Y2SiS (I41/amd)

Y2SiS was derived from Y2SiSe (I41/amd) by replacing Se by S.

How was it computed?
We optimised the atoms and lattice with plane-wave r2SCAN in our DFT code, keeping the symmetry. For comparison we relaxed it with PBEsol (our DFT code) and the machine-learned potential MACE-MPA-0.

Computing times, on virtual CPUs of a shared AMD EPYC server
Method | k-points | One run
r2SCAN (our DFT code) | 9×9×9 | 72 s on 1 CPU
PBEsol (our DFT code) | 9×9×9 | 54 s on 1 CPU
LAK (VASP) | 9×9×9 | not given
SCAN+rVV10 (VASP) | 9×9×9 | not given
HSE06 (our DFT code) | 7×7×7 | 69 s on 8 CPUs
MACE-MPA-0 | n/a | under 1 s on 1 CPU
One run is the wall time to compute the 8-atom cell from scratch, at fixed geometry with those k-points, plus any analysis of its bands, orbitals and charges, which differs between methods.

The formation energy's elemental references include the S8 molecule. The resistivity is only the part that phonons cause in a perfect, ordered crystal, by the Boltzmann equation with harmonic phonons and no thermal expansion. In tests, half of 74 compounds measured 1.1 to 2 times r2SCAN's value, or 1.2 to 2.1 times PBEsol's, in part from their defects. A quarter measured more, carbides often several times as much, and a few about a third less than was computed. The mean over directions is the inverse of the mean conductivity, and is near a polycrystal's value.

Where are the atoms?
The crystal is tetragonal (I41/amd). Its primitive cell in extended XYZ format, in Å:
8
Lattice="-2.8525 2.8525 5.7232 2.8525 -2.8525 5.7232 2.8525 2.8525 -5.7232" pbc="T T T"
Si 2.852 0 2.862
Si 0 0 5.723
S 0 0 0
S 0 2.852 2.862
Y 0 0 8.586
Y 0 2.852 5.722
Y 0 2.852 0.001
Y 0 0 2.861

What does the calculation predict?
Property | r2SCAN | PBEsol | MACE-MPA-0
Formation energy (eV/atom) | −1.646 | −1.503 | −1.433
Volume per atom (Å³) | 23.28 | 22.23 | 23.29
Resistivity from phonons at 300 K (mean over directions), in μΩ cm | n/a | 32.2 | n/a
Bulk modulus (GPa) | n/a | 82 | 77

It has no band gap in r2SCAN, and the states at the Fermi level are mainly Y d and Si p. It has none in HSE06 either.

What is known of its stability?
At 0 K, r2SCAN finds no imaginary vibration in a supercell of 64 atoms.